Relaxed structures: Sr2ZnN2

In Sr2ZnN2, every Sr atom was replaced by Ca or Ba. Each began in the structure of Sr2ZnN2, and the atoms and the lattice relaxed within its symmetry.

Ba2ZnN2 (I4/mmm), relaxed in PBEsol (VASP):
{"group": "I4/mmm", "cell": {"a": 4.149, "c": 12.87}, "sites": [["Ba", "4e", 0, 0, 0.3454], ["N", "4e", 0, 0, 0.1416], ["Zn", "2a", 0, 0, 0]]}

Ca2ZnN2 (I4/mmm), held on the lattice of Sr2ZnN2, relaxed in PBEsol (VASP):
{"group": "I4/mmm", "cell": {"a": 3.827, "c": 12.715}, "sites": [["Ca", "4e", 0, 0, 0.3331], ["N", "4e", 0, 0, 0.146], ["Zn", "2a", 0, 0, 0]]}
